Relaxed structures: Mg3HgS4

In Mg3HgS4, every S atom was replaced by O, Se or Te. Each began in the structure of Mg3HgS4, and the atoms and the lattice relaxed within its symmetry.

Mg3HgO4 (Cmmm), relaxed in r2SCAN (VASP):
{"group": "Cmmm", "cell": {"a": 6.297, "b": 8.804, "c": 3.098}, "sites": [["Hg", "2a", 0, 0, 0], ["Mg", "2b", 0, 0.5, 0], ["Mg", "4f", 0.25, 0.25, 0.5], ["O", "4h", 0.2173, 0.5, 0.5], ["O", "4i", 0, 0.2635, 0]]}

Mg3HgO4 (Cmmm), relaxed in PBEsol (VASP):
{"group": "Cmmm", "cell": {"a": 6.295, "b": 8.807, "c": 3.104}, "sites": [["Hg", "2a", 0, 0, 0], ["Mg", "2b", 0, 0.5, 0], ["Mg", "4f", 0.25, 0.25, 0.5], ["O", "4h", 0.2178, 0.5, 0.5], ["O", "4i", 0, 0.2633, 0]]}

Mg3HgSe4 (Cmmm), relaxed in r2SCAN (VASP):
{"group": "Cmmm", "cell": {"a": 7.821, "b": 11.195, "c": 3.929}, "sites": [["Hg", "2a", 0, 0, 0], ["Mg", "2b", 0, 0.5, 0], ["Mg", "4f", 0.25, 0.25, 0.5], ["Se", "4h", 0.2442, 0.5, 0.5], ["Se", "4i", 0, 0.2601, 0]]}

Mg3HgTe4 (Cmmm), relaxed in PBEsol (VASP):
{"group": "Cmmm", "cell": {"a": 8.412, "b": 12.017, "c": 4.187}, "sites": [["Hg", "2a", 0, 0, 0], ["Mg", "2b", 0, 0.5, 0], ["Mg", "4f", 0.25, 0.25, 0.5], ["Te", "4h", 0.2481, 0, 0.5], ["Te", "4i", 0, 0.2606, 0]]}

Mg3HgSe4 (Cmmm), held on the lattice of Mg3HgS4, relaxed in r2SCAN (VASP):
{"group": "Cmmm", "cell": {"a": 7.503, "b": 10.593, "c": 3.749}, "sites": [["Hg", "2a", 0, 0, 0], ["Mg", "2b", 0, 0.5, 0], ["Mg", "4f", 0.25, 0.25, 0.5], ["Se", "4h", 0.2367, 0.5, 0.5], ["Se", "4i", 0, 0.2559, 0]]}

Mg3HgSe4 (Cmmm), held on the lattice of Mg3HgS4, relaxed in PBEsol (VASP):
{"group": "Cmmm", "cell": {"a": 7.437, "b": 10.567, "c": 3.732}, "sites": [["Hg", "2a", 0, 0, 0], ["Mg", "2b", 0, 0.5, 0], ["Mg", "4f", 0.25, 0.25, 0.5], ["Se", "4h", 0.2384, 0.5, 0.5], ["Se", "4i", 0, 0.2563, 0]]}
